Computed properties of Cs2Rb2Au7Sn2 (R3m)

Cs2Rb2Au7Sn2 was built from Cs4Au7Sn2 (R-3m) by replacing 50% of the Cs by Rb in an ordered pattern.

Method
PBEsol: plane-wave DFT (VASP), gave the structure
PET-OMat-S: machine-learned potential, relaxed for itself

Computing times, on virtual CPUs of a shared server
Method | k-points | One run
PBEsol (VASP) | 6×6×6 | 3 min on 4 CPUs
LAK (VASP) | 6×6×6 | 4.1 min on 8 CPUs
PET-OMat-S | n/a | under 1 s on 1 CPU
One run is the wall time to compute the 13-atom cell from scratch, at fixed geometry with those k-points, plus any analysis of its bands, orbitals and charges, which differs between methods.

The density of states is a broadened average over interpolated bands, and can be 20% or more from the value at the Fermi level itself.

Structure
{"space_group": "R3m (No. 160, hexagonal axes)", "abc_angstrom": [6.836, 6.836, 29.09], "angles": [90, 90, 120], "sites": [["Sn", "3a", 0, 0, 0.4496], ["Sn", "3a", 0, 0, 0.5497], ["Rb", "3a", 0, 0, 0.8134], ["Cs", "3a", 0, 0, 0.6853], ["Rb", "3a", 0, 0, 0.3166], ["Cs", "3a", 0, 0, 0.1881], ["Au", "9b", 0.532, 0.064, 0.2559], ["Au", "9b", 0.1349, 0.2697, 0.0766], ["Au", "3a", 0, 0, 0.9996]]}

Properties
Method | Formation energy (eV/atom) | Volume per atom (Å³) | Bulk modulus (GPa) | Density of states within 0.4 eV of E_F (states/eV per atom)
PBEsol | −0.308 | 30.18 | n/a | 0.26
PET-OMat-S | −0.388 | 32.44 | 32 | n/a

It has no band gap in PBEsol.

Stability
At 0 K, PET-OMat-S finds no imaginary vibration in a supercell of 52 atoms.